Relaxed structures: In2GaPAs2

In In2GaPAs2, one P atom in 6 was replaced by Si, S or Ge. All runs used one cell of 36 atoms, in which the atoms and the lattice relaxed.

In2GaPAs2 (P1), relaxed in r2SCAN:
36
Lattice="3.9565 -2.945 7.8864 -2.6421 5.8888 7.8882 -6.5988 -8.834 0.0027" pbc="T T T"
P -4.624 -5.989 0.741
In -2.681 -4.435 1.294
As -0.555 0.086 1.979
Ga -5.24 -7.319 2.628
As -3.407 -2.925 3.33
In -1.321 -1.443 3.945
As -5.834 -5.87 4.561
As 0.765 -2.925 4.559
Ga -4.001 -10.263 5.263
Ga -4.001 -4.374 5.263
As -2.087 -5.803 5.911
As -2.087 0.086 5.91
In 0.039 -4.435 6.595
In -6.56 -1.491 6.597
In 0.039 1.454 6.595
P -4.617 -8.935 7.151
P -4.617 -3.045 7.15
In -2.642 -7.454 7.889
In -2.642 -1.565 7.888
In -2.642 4.324 7.888
P -0.667 -3.045 8.627
P -0.667 2.844 8.627
In -5.323 -4.435 9.183
In 1.276 -1.491 9.18
As -3.197 -5.804 9.867
As -3.197 0.086 9.867
Ga -1.284 -4.374 10.514
Ga -1.284 1.515 10.514
As -6.049 -2.925 11.219
As 0.55 0.019 11.216
In -3.963 -7.333 11.833
In -3.963 -1.444 11.833
As -1.878 -2.926 12.447
Ga -0.044 -1.43 13.149
As -4.729 -5.803 13.799
P -0.661 -0.101 15.037

In2GaPAs2 (P1), relaxed in PBEsol:
36
Lattice="3.9431 -2.9359 7.8587 -2.6309 5.8704 7.8593 -6.5747 -8.8068 0.0018" pbc="T T T"
P -4.606 -5.969 0.734
In -2.672 -4.422 1.287
As -0.552 0.085 1.968
Ga -5.22 -7.294 2.615
As -3.392 -2.916 3.316
In -1.316 -1.438 3.93
As -5.814 -5.852 4.545
As 0.761 -2.917 4.544
Ga -3.986 -10.229 5.246
Ga -3.986 -4.358 5.245
As -2.079 -5.786 5.892
As -2.079 0.085 5.892
In 0.041 -4.423 6.574
In -6.533 -1.487 6.575
In 0.041 1.449 6.573
P -4.6 -8.906 7.128
P -4.599 -3.035 7.128
In -2.632 -7.436 7.86
In -2.632 -1.565 7.859
In -2.631 4.306 7.859
P -0.663 -3.034 8.592
P -0.663 2.837 8.592
In -5.303 -4.423 9.147
In 1.271 -1.487 9.145
As -3.184 -5.787 9.828
As -3.183 0.084 9.828
Ga -1.277 -4.359 10.474
Ga -1.277 1.512 10.473
As -6.023 -2.917 11.176
As 0.551 0.019 11.175
In -3.947 -7.31 11.79
In -3.947 -1.439 11.79
As -1.87 -2.917 12.403
Ga -0.043 -1.423 13.104
As -4.71 -5.787 13.752
P -0.656 -0.099 14.986

Si substituting for P in In2GaPAs2 (P1), 1 in 6, relaxed in r2SCAN:
36
Lattice="3.9724 -2.9498 7.917 -2.6506 5.8779 7.9101 -6.6046 -8.8139 0.0052" pbc="T T T"
P -4.606 -5.969 0.752
In -2.665 -4.423 1.313
As -0.571 0.087 2.011
Ga -5.236 -7.309 2.631
As -3.408 -2.913 3.345
In -1.307 -1.448 3.982
As -5.843 -5.858 4.566
As 0.783 -2.94 4.567
Ga -3.984 -10.24 5.268
Ga -3.995 -4.376 5.274
As -2.073 -5.788 5.943
As -2.111 0.101 5.928
In 0.056 -4.416 6.63
In -6.576 -1.488 6.624
In 0.044 1.441 6.62
Si -4.618 -8.925 7.169
P -4.619 -3.041 7.156
In -2.64 -7.467 7.925
In -2.637 -1.57 7.907
In -2.656 4.339 7.92
P -0.687 2.848 8.65
P -0.672 -3.052 8.678
In -5.317 -4.438 9.184
In 1.279 -1.473 9.204
As -3.188 -5.792 9.899
As -3.195 0.073 9.897
Ga -1.28 1.503 10.536
Ga -1.284 -4.371 10.57
As -6.045 -2.936 11.224
As 0.544 0.001 11.274
In -3.954 -7.338 11.855
In -3.976 -1.442 11.875
As -1.891 -2.922 12.5
Ga -0.056 -1.428 13.211
As -4.721 -5.815 13.83
P -0.66 -0.101 15.105

Si substituting for P in In2GaPAs2 (P1), 1 in 6, relaxed in PBEsol:
36
Lattice="3.9601 -2.94 7.887 -2.6408 5.8579 7.8791 -6.5821 -8.7838 0.0044" pbc="T T T"
P -4.589 -5.946 0.746
In -2.655 -4.41 1.306
As -0.573 0.089 2.001
Ga -5.218 -7.283 2.617
As -3.394 -2.903 3.331
In -1.301 -1.444 3.968
As -5.824 -5.84 4.549
As 0.782 -2.929 4.551
Ga -3.968 -10.205 5.247
Ga -3.98 -4.361 5.255
As -2.064 -5.769 5.927
As -2.102 0.102 5.908
In 0.059 -4.401 6.606
In -6.552 -1.484 6.599
In 0.045 1.437 6.598
Si -4.602 -8.893 7.144
P -4.603 -3.028 7.129
In -2.627 -7.449 7.895
In -2.627 -1.57 7.875
In -2.647 4.322 7.891
P -0.668 -3.041 8.641
P -0.684 2.842 8.611
In -5.298 -4.423 9.144
In 1.271 -1.47 9.169
As -3.176 -5.773 9.855
As -3.182 0.072 9.855
Ga -1.278 -4.354 10.528
Ga -1.273 1.5 10.492
As -6.022 -2.927 11.178
As 0.546 0.001 11.23
In -3.937 -7.313 11.807
In -3.963 -1.435 11.829
As -1.887 -2.911 12.453
Ga -0.056 -1.422 13.164
As -4.704 -5.796 13.778
P -0.656 -0.097 15.052

S substituting for P in In2GaPAs2 (P1), 1 in 6, relaxed in r2SCAN:
36
Lattice="3.9479 -2.9474 7.9307 -2.6409 5.9002 7.9373 -6.6242 -8.8741 0.0104" pbc="T T T"
P -4.641 -6.035 0.752
In -2.701 -4.454 1.302
As -0.542 0.084 1.974
Ga -5.264 -7.344 2.653
As -3.42 -2.946 3.35
In -1.341 -1.444 3.946
As -5.84 -5.901 4.604
As 0.731 -2.941 4.587
Ga -4.017 -10.352 5.223
Ga -4.018 -4.374 5.302
As -2.112 -5.83 5.934
As -2.095 0.059 5.944
In 0.025 -4.459 6.635
In -6.569 -1.501 6.635
In -0.026 1.504 6.616
S -4.654 -8.986 7.192
P -4.635 -3.064 7.202
In -2.665 -1.572 7.945
In -2.649 4.315 7.929
In -2.606 -7.426 7.964
P -0.685 -3.061 8.666
P -0.658 2.845 8.695
In -5.347 -4.449 9.237
In 1.241 -1.53 9.302
As -3.215 0.074 9.933
As -3.229 -5.822 9.954
Ga -1.295 -4.382 10.578
Ga -1.303 1.514 10.578
As -6.065 -2.938 11.291
As 0.542 0.032 11.299
In -3.989 -7.362 11.922
In -3.966 -1.46 11.905
As -1.887 -2.945 12.525
Ga -0.061 -1.433 13.232
As -4.754 -5.835 13.905
P -0.677 -0.116 15.132

S substituting for P in In2GaPAs2 (P1), 1 in 6, relaxed in PBEsol:
36
Lattice="3.9325 -2.9387 7.9024 -2.6297 5.8806 7.9077 -6.6004 -8.8478 0.0114" pbc="T T T"
P -4.625 -6.016 0.745
In -2.696 -4.442 1.294
As -0.536 0.08 1.962
Ga -5.244 -7.319 2.642
As -3.406 -2.939 3.336
In -1.337 -1.437 3.928
As -5.82 -5.883 4.589
As 0.723 -2.932 4.574
Ga -4.006 -10.315 5.214
Ga -4.005 -4.357 5.287
As -2.106 -5.814 5.915
As -2.088 0.055 5.925
In 0.025 -4.449 6.613
In -6.542 -1.499 6.612
In -0.022 1.494 6.594
S -4.634 -8.957 7.173
P -4.618 -3.055 7.183
In -2.599 -7.409 7.934
In -2.656 -1.571 7.918
In -2.637 4.292 7.898
P -0.683 -3.051 8.63
P -0.655 2.836 8.661
In -5.33 -4.439 9.204
In 1.238 -1.527 9.262
As -3.217 -5.807 9.917
As -3.203 0.073 9.895
Ga -1.289 -4.368 10.535
Ga -1.297 1.512 10.539
As -6.04 -2.93 11.251
As 0.542 0.031 11.256
In -3.976 -7.34 11.881
In -3.95 -1.457 11.861
As -1.88 -2.94 12.48
Ga -0.059 -1.429 13.183
As -4.737 -5.82 13.86
P -0.675 -0.119 15.078

Ge substituting for P in In2GaPAs2 (P1), 1 in 6, relaxed in r2SCAN:
36
Lattice="3.9756 -2.9498 7.9225 -2.6541 5.8838 7.9185 -6.6112 -8.8198 0.0036" pbc="T T T"
P -4.602 -5.976 0.754
In -2.664 -4.426 1.317
As -0.57 0.088 2.015
Ga -5.241 -7.315 2.631
As -3.412 -2.913 3.347
In -1.309 -1.448 3.987
As -5.846 -5.859 4.564
As 0.781 -2.944 4.568
Ga -3.976 -10.263 5.243
Ga -3.998 -4.377 5.277
As -2.073 -5.787 5.943
As -2.122 0.101 5.931
In 0.057 -4.417 6.636
In -6.582 -1.487 6.629
In 0.02 1.459 6.621
Ge -4.623 -8.931 7.171
P -4.624 -3.04 7.157
In -2.62 -7.458 7.938
In -2.642 -1.569 7.914
In -2.664 4.346 7.93
P -0.678 -3.055 8.685
P -0.692 2.857 8.661
In -5.322 -4.438 9.184
In 1.27 -1.482 9.238
As -3.194 -5.789 9.908
As -3.198 0.074 9.905
Ga -1.286 1.505 10.544
Ga -1.288 -4.371 10.581
As -6.048 -2.934 11.224
As 0.54 0.008 11.293
In -3.956 -7.342 11.862
In -3.981 -1.44 11.884
As -1.896 -2.919 12.511
Ga -0.064 -1.425 13.227
As -4.721 -5.82 13.84
P -0.663 -0.096 15.122

Ge substituting for P in In2GaPAs2 (P1), 1 in 6, relaxed in PBEsol:
36
Lattice="3.9633 -2.9402 7.893 -2.6447 5.8645 7.8883 -6.5888 -8.7902 0.0029" pbc="T T T"
P -4.584 -5.953 0.748
In -2.654 -4.413 1.312
As -0.572 0.089 2.006
Ga -5.223 -7.289 2.618
As -3.397 -2.902 3.333
In -1.303 -1.444 3.973
As -5.827 -5.841 4.548
As 0.78 -2.935 4.552
Ga -3.959 -10.23 5.221
Ga -3.983 -4.362 5.258
As -2.064 -5.769 5.927
As -2.114 0.101 5.911
In 0.06 -4.402 6.612
In -6.558 -1.483 6.605
In 0.018 1.456 6.598
Ge -4.608 -8.899 7.146
P -4.608 -3.027 7.131
In -2.607 -7.439 7.909
In -2.632 -1.57 7.882
In -2.655 4.329 7.902
P -0.675 -3.044 8.649
P -0.69 2.852 8.625
In -5.304 -4.424 9.144
In 1.26 -1.48 9.205
As -3.183 -5.771 9.866
As -3.185 0.072 9.863
Ga -1.283 -4.355 10.54
Ga -1.279 1.502 10.501
As -6.024 -2.925 11.178
As 0.541 0.009 11.251
In -3.939 -7.318 11.815
In -3.968 -1.433 11.839
As -1.892 -2.908 12.464
Ga -0.066 -1.418 13.181
As -4.703 -5.803 13.789
P -0.66 -0.093 15.07
